Relaxed structures: YTaO4

In YTaO4, every Y atom was replaced by Al or La. Each began in the structure of YTaO4, and the atoms and the lattice relaxed within its symmetry.

LaTaO4 (P2/c), held on the lattice of YTaO4, relaxed in PBEsol (VASP):
{"group": "P2/c", "cell": {"a": 5.105, "b": 5.422, "c": 5.287, "beta": 96.73}, "sites": [["La", "2f", 0.5, 0.2363, 0.25], ["O", "4g", 0.2289, 0.4442, 0.5134], ["O", "4g", 0.2354, 0.0765, 0.9003], ["Ta", "2e", 0, 0.3086, 0.75]]}
